Relaxed structures: La6Co2N

Films of La6Co2N with (010) faces were cut to different thicknesses. Each has the bulk's composition, and bare surfaces. Indices refer to the conventional cell of the ordered crystal (C2/m). The in-plane lattice was held at the bulk's, and all atoms relaxed.

The (010) surface of La6Co2N (C2/m), 3.8 Å film, relaxed in PBEsol:
18
Lattice="8.9645 0.0075 0 -3.8282 14.3073 0 0 0 14.9153" pbc="T T F"
La 0.093 2.101 6.328
La 5.043 12.214 6.328
La 4.729 2.209 6.53
La 4.959 6.834 6.502
La 0.177 7.48 6.502
La 0.407 12.106 6.53
N 0 0 7.191
Co 4.608 4.627 7.38
Co 0.528 9.688 7.38
Co 2.442 2.534 7.535
Co 2.694 11.781 7.535
N -1.914 7.154 7.725
La 2.091 0.327 8.414
La 2.321 4.952 8.385
La 2.815 9.363 8.385
La 3.045 13.988 8.414
La 6.957 5.06 8.588
La -1.821 9.255 8.588

The (010) surface of La6Co2N (C2/m), 5.7 Å film, relaxed in PBEsol:
27
Lattice="8.9645 0.0075 0 -3.8282 14.3073 0 0 0 16.8306" pbc="T T F"
La 4.947 6.952 6.201
La 0.189 7.363 6.201
La 4.64 3.085 6.534
La 0.496 11.23 6.534
La 0.353 1.872 6.571
La 4.783 12.442 6.571
N -1.914 7.154 6.738
Co 2.489 2.222 7.292
Co 2.647 12.093 7.292
N 0 0 8.415
La 6.61 0.341 8.415
La 2.114 4.849 8.415
Co 4.648 5.269 8.415
La 7.156 5.278 8.415
La -2.02 9.037 8.415
Co 0.489 9.046 8.415
La 3.023 9.466 8.415
La -1.474 13.974 8.415
Co 2.489 2.222 9.538
Co 2.647 12.093 9.538
N -1.914 7.154 10.093
La 0.353 1.872 10.259
La 4.64 3.085 10.296
La 0.496 11.23 10.296
La 4.783 12.442 10.259
La 4.947 6.952 10.63
La 0.189 7.363 10.63

The (010) surface of La6Co2N (C2/m), 7.7 Å film, relaxed in PBEsol:
36
Lattice="8.9645 0.0075 0 -3.8282 14.3073 0 0 0 18.746" pbc="T T F"
La 0.158 2.157 6.246
La 4.978 12.157 6.246
La 4.991 6.866 6.355
La 0.146 7.448 6.355
La 4.347 2.817 6.575
La 0.789 11.498 6.575
N 0 0 6.739
N -1.914 7.154 7.031
Co 2.163 2.392 8.118
Co 2.973 11.923 8.118
La 2.097 0.051 8.157
Co 4.75 4.883 8.243
Co 0.386 9.432 8.243
La 3.039 14.264 8.157
La 7.117 4.981 8.327
La -1.981 9.334 8.327
La 2.214 4.908 8.669
La 2.922 9.407 8.669
La 4.836 2.253 10.077
La 0.3 12.062 10.077
La -0.066 2.18 10.419
La 5.203 12.135 10.419
Co 2.3 2.278 10.503
Co 2.836 12.037 10.503
Co 4.887 4.77 10.628
La 4.953 7.11 10.589
La 0.183 7.205 10.589
Co 0.249 9.545 10.628
N 0 0 11.715
N -1.914 7.154 12.007
La 2.703 4.344 12.171
La 2.433 9.971 12.171
La 2.06 0.295 12.391
La 3.077 14.02 12.391
La 6.893 5.004 12.5
La -1.756 9.311 12.5
